Relaxed structures: PbCdSe2

In PbCdSe2, every Se atom was replaced by S or Te. Each began in the structure of PbCdSe2, and the atoms and the lattice relaxed within its symmetry.

PbCdSe2 (P3m1), unstable to distortion according to a learned potential, relaxed in PBEsol (SIESTA):
{"group": "P3m1", "cell": {"a": 4.362, "c": 8.139}, "sites": [["Cd", "1a", 0, 0, 0.0048], ["Pb", "1b", "1/3", "2/3", 0.5114], ["Se", "1a", 0, 0, 0.3378], ["Se", "1b", "1/3", "2/3", 0.9]]}

PbCdS2 (P3m1), unstable to distortion according to a learned potential, relaxed in PBEsol (SIESTA):
{"group": "P3m1", "cell": {"a": 4.195, "c": 7.768}, "sites": [["Cd", "1a", 0, 0, 0.0037], ["Pb", "1b", "1/3", "2/3", 0.5101], ["S", "1a", 0, 0, 0.3366], ["S", "1b", "1/3", "2/3", 0.9036]]}

PbCdTe2 (P3m1), unstable to distortion according to a learned potential, relaxed in PBEsol (SIESTA):
{"group": "P3m1", "cell": {"a": 4.606, "c": 8.73}, "sites": [["Cd", "1a", 0, 0, 0.0059], ["Pb", "1b", "1/3", "2/3", 0.5127], ["Te", "1a", 0, 0, 0.337], ["Te", "1b", "1/3", "2/3", 0.8985]]}

PbCdS2 (P3m1), held on the lattice of PbCdSe2, relaxed in PBE (GPAW):
{"group": "P3m1", "cell": {"a": 4.41, "c": 8.201}, "sites": [["Cd", "1a", 0, 0, 0.0015], ["Pb", "1b", "1/3", "2/3", 0.4938], ["S", "1a", 0, 0, 0.3413], ["S", "1b", "1/3", "2/3", 0.9174]]}

PbCdS2 (P3m1), held on the lattice of PbCdSe2, relaxed in PBEsol (SIESTA):
{"group": "P3m1", "cell": {"a": 4.362, "c": 8.14}, "sites": [["Cd", "1a", 0, 0, 0.0037], ["Pb", "1b", "1/3", "2/3", 0.4982], ["S", "1a", 0, 0, 0.3391], ["S", "1b", "1/3", "2/3", 0.913]]}
